Relaxed structures: Nb2VN3

A uniaxial stress strained Nb2VN3 along [100]. Positive strain is tensile. Indices refer to the conventional cell of the ordered crystal (Cm). On the hexagonal axes of the simpler crystal in which V and Nb aren't told apart, [100] is of the type <10-12>. The atoms and the rest of the lattice relaxed, so that the only stress is the imposed one.

Nb2VN3 (Cm), relaxed in r2SCAN (VASP):
{"group": "Cm", "cell": {"a": 12.0, "b": 2.915, "c": 7.416, "beta": 112.37}, "sites": [["N", "2a", 0.0009, 0.5, 0.4924], ["N", "2a", 0.1623, 0.5, 0.3322], ["N", "2a", 0.1703, 0, 0.8366], ["N", "2a", 0.3335, 0, 0.6719], ["N", "2a", 0.3376, 0.5, 0.1619], ["N", "2a", 0.4954, 0.5, 0.005], ["Nb", "2a", 0.1378, 0.5, 0.0294], ["Nb", "2a", 0.1935, 0.5, 0.637], ["Nb", "2a", 0.3065, 0, 0.3584], ["Nb", "2a", 0.4721, 0.5, 0.695], ["V", "2a", 0.026, 0, 0.3015], ["V", "2a", 0.3641, 0, 0.9788]]}

Nb2VN3 (Cm), relaxed in PBEsol (Quantum ESPRESSO):
{"group": "Cm", "cell": {"a": 11.864, "b": 2.9, "c": 7.35, "beta": 111.97}, "sites": [["N", "2a", 0.0005, 0.5, 0.4912], ["N", "2a", 0.1617, 0.5, 0.3316], ["N", "2a", 0.1711, 0, 0.8379], ["N", "2a", 0.3343, 0, 0.6731], ["N", "2a", 0.3376, 0.5, 0.1617], ["N", "2a", 0.4951, 0.5, 0.0049], ["Nb", "2a", 0.1378, 0.5, 0.0295], ["Nb", "2a", 0.1938, 0.5, 0.6375], ["Nb", "2a", 0.3062, 0, 0.3586], ["Nb", "2a", 0.4725, 0.5, 0.6948], ["V", "2a", 0.0257, 0, 0.3012], ["V", "2a", 0.3638, 0, 0.9782]]}

Nb2VN3 (Cm), -1.2% uniaxial strain along [100], relaxed in r2SCAN (VASP):
{"group": "Cm", "cell": {"a": 11.856, "b": 2.922, "c": 7.429, "beta": 112.17}, "sites": [["N", "2a", 0.0008, 0.5, 0.4926], ["N", "2a", 0.162, 0.5, 0.3318], ["N", "2a", 0.1708, 0, 0.8372], ["N", "2a", 0.3336, 0, 0.6715], ["N", "2a", 0.3376, 0.5, 0.1624], ["N", "2a", 0.4952, 0.5, 0.0046], ["Nb", "2a", 0.1378, 0.5, 0.0293], ["Nb", "2a", 0.1936, 0.5, 0.6372], ["Nb", "2a", 0.3062, 0, 0.3581], ["Nb", "2a", 0.4722, 0.5, 0.6949], ["V", "2a", 0.0261, 0, 0.3015], ["V", "2a", 0.3641, 0, 0.979]]}

Nb2VN3 (Cm), -1.2% uniaxial strain along [100], relaxed in PBEsol (Quantum ESPRESSO):
{"group": "Cm", "cell": {"a": 11.722, "b": 2.908, "c": 7.363, "beta": 111.75}, "sites": [["N", "2a", 0.0004, 0.5, 0.4914], ["N", "2a", 0.1614, 0.5, 0.3312], ["N", "2a", 0.1716, 0, 0.8384], ["N", "2a", 0.3344, 0, 0.6727], ["N", "2a", 0.3376, 0.5, 0.1622], ["N", "2a", 0.4949, 0.5, 0.0045], ["Nb", "2a", 0.1378, 0.5, 0.0293], ["Nb", "2a", 0.1939, 0.5, 0.6377], ["Nb", "2a", 0.3059, 0, 0.3584], ["Nb", "2a", 0.4726, 0.5, 0.6947], ["V", "2a", 0.0257, 0, 0.3012], ["V", "2a", 0.3638, 0, 0.9784]]}

Nb2VN3 (Cm), +1.2% uniaxial strain along [100], relaxed in r2SCAN (VASP):
{"group": "Cm", "cell": {"a": 12.144, "b": 2.908, "c": 7.404, "beta": 112.54}, "sites": [["N", "2a", 0.001, 0.5, 0.4922], ["N", "2a", 0.1626, 0.5, 0.3325], ["N", "2a", 0.1697, 0, 0.8361], ["N", "2a", 0.3335, 0, 0.6722], ["N", "2a", 0.3376, 0.5, 0.1614], ["N", "2a", 0.4955, 0.5, 0.0054], ["Nb", "2a", 0.1378, 0.5, 0.0295], ["Nb", "2a", 0.1934, 0.5, 0.6369], ["Nb", "2a", 0.3067, 0, 0.3585], ["Nb", "2a", 0.472, 0.5, 0.695], ["V", "2a", 0.026, 0, 0.3016], ["V", "2a", 0.3642, 0, 0.9788]]}

Nb2VN3 (Cm), +1.2% uniaxial strain along [100], relaxed in PBEsol (Quantum ESPRESSO):
{"group": "Cm", "cell": {"a": 12.007, "b": 2.893, "c": 7.338, "beta": 112.17}, "sites": [["N", "2a", 0.0006, 0.5, 0.491], ["N", "2a", 0.1619, 0.5, 0.3319], ["N", "2a", 0.1706, 0, 0.8374], ["N", "2a", 0.3342, 0, 0.6734], ["N", "2a", 0.3375, 0.5, 0.1612], ["N", "2a", 0.4952, 0.5, 0.0052], ["Nb", "2a", 0.1378, 0.5, 0.0295], ["Nb", "2a", 0.1938, 0.5, 0.6374], ["Nb", "2a", 0.3064, 0, 0.3587], ["Nb", "2a", 0.4724, 0.5, 0.6948], ["V", "2a", 0.0257, 0, 0.3013], ["V", "2a", 0.3639, 0, 0.9782]]}

Nb2VN3 (Cm), +2.4% uniaxial strain along [100], relaxed in r2SCAN (VASP):
{"group": "Cm", "cell": {"a": 12.288, "b": 2.902, "c": 7.391, "beta": 112.69}, "sites": [["N", "2a", 0.0012, 0.5, 0.492], ["N", "2a", 0.1629, 0.5, 0.3328], ["N", "2a", 0.1691, 0, 0.8355], ["N", "2a", 0.3334, 0, 0.6725], ["N", "2a", 0.3376, 0.5, 0.1609], ["N", "2a", 0.4956, 0.5, 0.0057], ["Nb", "2a", 0.1377, 0.5, 0.0295], ["Nb", "2a", 0.1934, 0.5, 0.6369], ["Nb", "2a", 0.3069, 0, 0.3585], ["Nb", "2a", 0.4718, 0.5, 0.6949], ["V", "2a", 0.026, 0, 0.3018], ["V", "2a", 0.3644, 0, 0.9789]]}

Nb2VN3 (Cm), +2.4% uniaxial strain along [100], relaxed in PBEsol (Quantum ESPRESSO):
{"group": "Cm", "cell": {"a": 12.149, "b": 2.886, "c": 7.327, "beta": 112.34}, "sites": [["N", "2a", 0.0008, 0.5, 0.4908], ["N", "2a", 0.1622, 0.5, 0.3322], ["N", "2a", 0.17, 0, 0.8368], ["N", "2a", 0.3341, 0, 0.6736], ["N", "2a", 0.3376, 0.5, 0.1607], ["N", "2a", 0.4953, 0.5, 0.0056], ["Nb", "2a", 0.1377, 0.5, 0.0296], ["Nb", "2a", 0.1938, 0.5, 0.6374], ["Nb", "2a", 0.3066, 0, 0.3588], ["Nb", "2a", 0.4722, 0.5, 0.6947], ["V", "2a", 0.0257, 0, 0.3015], ["V", "2a", 0.3641, 0, 0.9783]]}

Nb2VN3 (Cm), +2.4% uniaxial strain along [100], other dimensions held, relaxed in r2SCAN (VASP):
{"group": "Cm", "cell": {"a": 12.288, "b": 2.915, "c": 7.442, "beta": 112.84}, "sites": [["N", "2a", 0.0012, 0.5, 0.4924], ["N", "2a", 0.163, 0.5, 0.3327], ["N", "2a", 0.1692, 0, 0.8355], ["N", "2a", 0.3332, 0, 0.672], ["N", "2a", 0.3376, 0.5, 0.1613], ["N", "2a", 0.4956, 0.5, 0.0056], ["Nb", "2a", 0.1378, 0.5, 0.0294], ["Nb", "2a", 0.1933, 0.5, 0.6368], ["Nb", "2a", 0.3069, 0, 0.3585], ["Nb", "2a", 0.4718, 0.5, 0.695], ["V", "2a", 0.026, 0, 0.3017], ["V", "2a", 0.3644, 0, 0.9791]]}

Nb2VN3 (Cm), +2.4% uniaxial strain along [100], other dimensions held, relaxed in PBEsol (Quantum ESPRESSO):
{"group": "Cm", "cell": {"a": 12.149, "b": 2.9, "c": 7.375, "beta": 112.45}, "sites": [["N", "2a", 0.0008, 0.5, 0.4912], ["N", "2a", 0.1623, 0.5, 0.3321], ["N", "2a", 0.1701, 0, 0.8368], ["N", "2a", 0.334, 0, 0.6732], ["N", "2a", 0.3376, 0.5, 0.1611], ["N", "2a", 0.4953, 0.5, 0.0055], ["Nb", "2a", 0.1378, 0.5, 0.0295], ["Nb", "2a", 0.1937, 0.5, 0.6373], ["Nb", "2a", 0.3066, 0, 0.3587], ["Nb", "2a", 0.4722, 0.5, 0.6948], ["V", "2a", 0.0257, 0, 0.3013], ["V", "2a", 0.3641, 0, 0.9784]]}
